Relaxed structures: CdHgTe2

Films of CdHgTe2 with (11-20) faces were cut to different thicknesses. Each has the bulk's composition, and bare surfaces. The in-plane lattice was held at the bulk's, and all atoms relaxed.

The (11-20) surface of CdHgTe2 (P3m1), 4.5 Å film, relaxed in LDA (VASP):
8
Lattice="7.4593 0 0 0 7.8762 0 0 0 15.2742" pbc="T T F"
Te 6.382 1.225 6.249
Te 2.663 6.664 6.252
Cd 3.869 1.011 7.306
Hg 0.14 6.852 7.301
Hg 0.14 2.914 7.973
Cd 3.869 4.949 7.969
Te 2.663 2.726 9.023
Te 6.382 5.163 9.025

The (11-20) surface of CdHgTe2 (P3m1), 6.8 Å film, relaxed in LDA (VASP):
12
Lattice="7.4593 0 0 0 7.8762 0 0 0 17.5484" pbc="T T F"
Te 6.472 1.477 6.314
Te 2.763 6.403 6.337
Cd 3.905 0.895 7.031
Hg 0.195 7.001 7.028
Hg 7.273 2.473 8.774
Te 2.674 2.656 8.774
Te 6.413 5.216 8.774
Cd 3.59 5.359 8.774
Cd 3.905 0.895 10.517
Hg 0.195 7.001 10.52
Te 6.472 1.477 11.235
Te 2.763 6.403 11.211

The (11-20) surface of CdHgTe2 (P3m1), 9.1 Å film, relaxed in LDA (VASP):
16
Lattice="7.4593 0 0 0 7.8762 0 0 0 19.8225" pbc="T T F"
Te 6.485 1.424 6.288
Te 2.777 6.457 6.302
Cd 3.947 0.892 7.129
Hg 0.227 6.991 7.101
Hg 7.35 2.542 8.659
Cd 3.629 5.318 8.664
Te 2.714 2.657 8.834
Te 6.439 5.223 8.816
Te 6.439 1.285 11.006
Te 2.714 6.596 10.989
Cd 3.629 1.38 11.158
Hg 7.35 6.48 11.163
Hg 0.227 3.053 12.722
Cd 3.947 4.83 12.693
Te 2.777 2.519 13.521
Te 6.485 5.362 13.535
